Relaxed structures: Cd7S5Se2

In Cd7S5Se2, one Se atom in 4 was replaced by Br or Sb. All runs used one cell of 28 atoms, in which the atoms and the lattice relaxed.

Cd7S5Se2 (I-4m2), relaxed in r2SCAN:
{"group": "I-4m2", "cell": {"a": 4.21, "c": 41.602}, "sites": [["Cd", "2b", 0, 0, 0.5], ["Cd", "4e", 0, 0, 0.0693], ["Cd", "4e", 0, 0, 0.2152], ["Cd", "4e", 0, 0, 0.3613], ["S", "2d", 0, 0.5, 0.75], ["S", "4f", 0, 0.5, 0.0346], ["S", "4f", 0, 0.5, 0.6039], ["Se", "4f", 0, 0.5, 0.1769]]}

Br substituting for Se in Cd7S5Se2 (I-4m2), 1 in 4, relaxed in r2SCAN:
28
Lattice="-4.2312 -4.2347 0 4.2311 -4.2346 0 2.1155 -2.1173 21.0175" pbc="T T T"
Cd -2.108 -6.351 0.053
Cd 2.108 -6.353 0.053
S -2.116 -4.235 1.479
S 2.116 -4.235 1.476
Cd 0.001 -4.233 2.912
Cd 4.23 -4.236 2.912
S 0 -6.352 4.345
S 0 -2.117 4.348
Cd 2.115 -6.36 5.778
Cd -2.115 -6.344 5.778
Se -2.116 -4.235 7.384
Se 2.116 -4.235 7.364
Cd 0.013 -4.234 8.946
Cd 4.218 -4.235 8.946
S 0 -6.352 10.43
S 0 -2.117 10.43
Cd 2.115 -6.493 11.81
Cd -2.116 -6.211 11.81
Se 2.115 -8.469 13.578
Br 2.116 -4.235 13.577
Cd 0.144 -8.469 15.352
Cd -0.145 -4.235 15.352
S 0 -6.352 16.726
S 4.231 -6.352 16.725
Cd 2.116 -6.34 18.209
Cd 2.115 -2.13 18.209
S 2.115 -8.469 19.614
S 2.116 -4.235 19.634

Br substituting for Se in Cd7S5Se2 (I-4m2), 1 in 4, relaxed in PBEsol:
28
Lattice="-4.1914 -4.1927 0 4.1913 -4.1925 0 2.0956 -2.0963 20.8352" pbc="T T T"
Cd -2.089 -6.288 0.049
Cd 2.089 -6.29 0.049
S -2.096 -4.193 1.465
S 2.096 -4.193 1.463
Cd 0.001 -4.191 2.886
Cd 4.19 -4.194 2.886
S 0 -6.289 4.308
S 0 -2.096 4.31
Cd -2.095 -6.281 5.728
Cd 2.095 -6.296 5.728
Se -2.096 -4.193 7.322
Se 2.096 -4.193 7.304
Cd 0.012 -4.192 8.874
Cd 4.18 -4.193 8.874
S 0 -6.289 10.342
S 0 -2.096 10.342
Cd 2.095 -6.421 11.713
Cd -2.096 -6.157 11.713
Se 2.096 -8.385 13.461
Br 2.096 -4.193 13.461
Cd 0.135 -8.385 15.212
Cd -0.135 -4.193 15.212
S 0 -6.289 16.58
S 4.191 -6.289 16.58
Cd 2.096 -6.278 18.046
Cd 2.095 -2.107 18.046
S 2.096 -8.385 19.443
S 2.096 -4.193 19.46

Br substituting for Se in Cd7S5Se2 (I-4m2), 1 in 4, relaxed in HSE06:
28
Lattice="-4.2371 -4.2407 0 4.2371 -4.2407 0 2.1186 -2.1203 21.0688" pbc="T T T"
Cd -2.112 -6.36 0.054
Cd 2.112 -6.362 0.054
S -2.119 -4.241 1.484
S 2.119 -4.241 1.482
Cd 0.001 -4.239 2.921
Cd 4.236 -4.242 2.921
S 0 -6.361 4.357
S 0 -2.12 4.359
Cd -2.118 -6.353 5.794
Cd 2.118 -6.369 5.794
Se -2.119 -4.241 7.401
Se 2.119 -4.241 7.383
Cd 0.013 -4.241 8.964
Cd 4.224 -4.241 8.964
S 0 -6.361 10.455
S 0 -2.12 10.455
Cd 2.118 -6.507 11.834
Cd -2.118 -6.215 11.834
Se 2.119 -8.481 13.61
Br 2.119 -4.241 13.607
Cd 0.148 -8.481 15.392
Cd -0.148 -4.241 15.392
S 0 -6.361 16.765
S 4.237 -6.361 16.765
Cd 2.119 -6.349 18.254
Cd 2.118 -2.133 18.254
S 2.119 -8.481 19.663
S 2.119 -4.241 19.682

Sb substituting for Se in Cd7S5Se2 (I-4m2), 1 in 4, relaxed in r2SCAN:
28
Lattice="-4.1843 -4.1823 0 4.1843 -4.1823 0 2.0922 -2.0911 21.3539" pbc="T T T"
Cd -2.08 -6.272 0.051
Cd 2.08 -6.275 0.051
S -2.092 -4.182 1.509
S 2.092 -4.182 1.504
Cd 0.003 -4.179 2.96
Cd 4.181 -4.185 2.96
S 0 -6.273 4.416
S 0 -2.091 4.421
Cd -2.09 -6.26 5.877
Cd 2.09 -6.287 5.877
Se -2.092 -4.182 7.502
Se 2.092 -4.182 7.464
Cd 0.022 -4.182 9.087
Cd 4.163 -4.183 9.087
S 0 -6.273 10.553
S 0 -2.091 10.553
Cd 2.092 -6.307 12.033
Cd -2.092 -6.24 12.033
Se 2.092 -8.365 13.794
Sb 2.092 -4.182 13.797
Cd 0.036 -8.364 15.556
Cd -0.036 -4.183 15.556
S 0 -6.273 17.035
S 4.184 -6.273 17.034
Cd 2.093 -6.254 18.495
Cd 2.092 -2.111 18.495
S 2.092 -8.365 19.933
S 2.092 -4.182 19.968

Sb substituting for Se in Cd7S5Se2 (I-4m2), 1 in 4, relaxed in PBEsol:
28
Lattice="-4.1443 -4.1427 0 4.1443 -4.1427 0 2.0722 -2.0714 21.1786" pbc="T T T"
Cd -2.06 -6.212 0.05
Cd 2.06 -6.216 0.05
S -2.072 -4.143 1.496
S 2.072 -4.143 1.49
Cd 0.003 -4.14 2.935
Cd 4.141 -4.146 2.935
S 0 -6.214 4.379
S 0 -2.071 4.384
Cd -2.07 -6.199 5.827
Cd 2.07 -6.229 5.827
Se -2.072 -4.143 7.443
Se 2.072 -4.143 7.401
Cd 0.023 -4.142 9.016
Cd 4.121 -4.143 9.016
S 0 -6.214 10.469
S 0 -2.071 10.469
Cd 2.072 -6.251 11.933
Cd -2.072 -6.177 11.933
Se 2.072 -8.285 13.682
Sb 2.072 -4.143 13.683
Cd 0.037 -8.285 15.43
Cd -0.037 -4.143 15.43
S 0 -6.214 16.893
S 4.144 -6.214 16.893
Cd 2.073 -6.194 18.342
Cd 2.072 -2.091 18.342
S 2.072 -8.285 19.767
S 2.072 -4.143 19.804

Sb substituting for Se in Cd7S5Se2 (I-4m2), 1 in 4, relaxed in HSE06:
28
Lattice="-4.1862 -4.1861 0 4.1863 -4.1862 0 2.0931 -2.0931 21.4208" pbc="T T T"
Cd -2.083 -6.278 0.053
Cd 2.083 -6.281 0.053
S -2.093 -4.186 1.515
S 2.093 -4.186 1.511
Cd 0.002 -4.184 2.972
Cd 4.184 -4.188 2.972
S 0 -6.279 4.432
S 0 -2.093 4.435
Cd -2.092 -6.268 5.897
Cd 2.092 -6.291 5.897
Se -2.093 -4.186 7.521
Se 2.093 -4.186 7.488
Cd 0.02 -4.186 9.111
Cd 4.167 -4.186 9.111
S 0 -6.279 10.581
S 0 -2.093 10.581
Cd 2.093 -6.314 12.063
Cd -2.093 -6.244 12.063
Se 2.093 -8.372 13.837
Sb 2.093 -4.186 13.836
Cd 0.034 -8.372 15.61
Cd -0.033 -4.186 15.61
S 0 -6.279 17.09
S 4.186 -6.279 17.09
Cd 2.093 -6.262 18.555
Cd 2.093 -2.11 18.555
S 2.093 -8.372 20
S 2.093 -4.186 20.03
